Computed properties of Au4Al3Ga5 (P-43m)

This crystal was derived from AuGa2 (Fm-3m) by replacing 37.5% of the Ga by Al in an ordered pattern.

PBEsol: plane-wave DFT (VASP), gave the structure
PET-OMAD-S: machine-learned potential, relaxed for itself

Computing times, on virtual CPUs of a shared server
Method | k-points | One run
PBEsol (VASP) | 6×6×6 | 2.4 min on 1 CPU
PET-OMAD-S | n/a | under 1 s on 1 CPU
One run is the wall time to compute the 12-atom cell from scratch, at fixed geometry with those k-points, plus any analysis of its bands, orbitals and charges, which differs between methods.

PBEsol: This metal's shear constants change too much with the k-mesh or smearing to give. The thermal expansion is from quasi-harmonic theory to first order, for the perfect crystal. Against 85 measured crystals, PBEsol's mean coefficient was typically 8% off in insulators and 12% in metals, mostly too low, and one time in ten a quarter off or more. The phonons were computed in supercells, with k-meshes of their own and a smearing of 0.3 eV. The learned potential's expansion is only a rough guide: typically 10% off PBEsol's, and at times a third or more. A metal's electrons add a small part, which the learned potential leaves out. The heat capacity is that of harmonic phonons and any free electrons at the static lattice, with the work of expansion. Against 97 measured crystals, PBEsol's heat capacity was typically 1.5% off, and one time in ten 5% or more.

data_Au4Al3Ga5
_symmetry_space_group_name_H-M 'P-43m'
_symmetry_Int_Tables_number 215
_cell_length_a 6.033
_cell_length_b 6.033
_cell_length_c 6.033
_cell_angle_alpha 90
_cell_angle_beta 90
_cell_angle_gamma 90
loop_
_atom_site_label
_atom_site_fract_x
_atom_site_fract_y
_atom_site_fract_z
Al1 0 0.5 0.5
Ga1 0 0 0
Ga2 0 0 0.5
Ga3 0.5 0.5 0.5
Au1 0.2528 0.2528 0.2528

Formation energy (eV/atom): PBEsol gives −0.326, PET-OMAD-S gives −0.314
Volume per atom (Å³): PBEsol gives 18.30, PET-OMAD-S gives 18.37
Mean linear thermal expansion coefficient at 300 K (10⁻⁶/K): PBEsol gives 13.5, PET-OMAD-S gives 13.0
Heat capacity at constant pressure at 300 K (J/(K·mol of atoms)): PBEsol gives 24.4, PET-OMAD-S gives 24.2

It has no band gap in PBEsol, and the states at the Fermi level are mainly Ga p, Au p and Ga s.

At 0 K, PBEsol finds no imaginary vibration at the zone centre. Its PBEsol energy of mixing from AuGa2 and AuAl2 in the Fm-3m structure is +5 meV/atom.